Relaxed structures: AlScTa2O8

Hydrostatic pressure was applied to AlScTa2O8. The atoms and the lattice relaxed at each pressure.

AlScTa2O8 (P2), at 4 GPa, relaxed in PBEsol (VASP):
{"group": "P2", "cell": {"a": 4.631, "b": 5.544, "c": 4.966, "beta": 90.13}, "sites": [["Al", "1c", 0.5, 0.3369, 0], ["O", "2e", 0.2128, 0.8952, 0.3277], ["O", "2e", 0.2392, 0.1172, 0.8288], ["O", "2e", 0.2666, 0.6015, 0.8473], ["O", "2e", 0.2753, 0.3776, 0.3159], ["Sc", "1d", 0.5, 0.668, 0.5], ["Ta", "1a", 0, 0.825, 0], ["Ta", "1b", 0, 0.187, 0.5]]}

AlScTa2O8 (P2), at 8 GPa, relaxed in PBEsol (VASP):
{"group": "P2", "cell": {"a": 4.612, "b": 5.502, "c": 4.935, "beta": 90.35}, "sites": [["Al", "1c", 0.5, 0.3358, 0], ["O", "2e", 0.2139, 0.8973, 0.3277], ["O", "2e", 0.2411, 0.1151, 0.8287], ["O", "2e", 0.2654, 0.5986, 0.845], ["O", "2e", 0.2751, 0.3795, 0.314], ["Sc", "1d", 0.5, 0.6698, 0.5], ["Ta", "1a", 0, 0.8235, 0], ["Ta", "1b", 0, 0.1899, 0.5]]}

AlScTa2O8 (P2), at 12 GPa, relaxed in PBEsol (VASP):
{"group": "P2", "cell": {"a": 4.599, "b": 5.456, "c": 4.902, "beta": 90.61}, "sites": [["Al", "1c", 0.5, 0.3342, 0], ["O", "2e", 0.2145, 0.8999, 0.3275], ["O", "2e", 0.243, 0.1125, 0.8282], ["O", "2e", 0.2639, 0.5952, 0.8418], ["O", "2e", 0.2751, 0.3818, 0.3117], ["Sc", "1d", 0.5, 0.6723, 0.5], ["Ta", "1a", 0, 0.8211, 0], ["Ta", "1b", 0, 0.1937, 0.5]]}
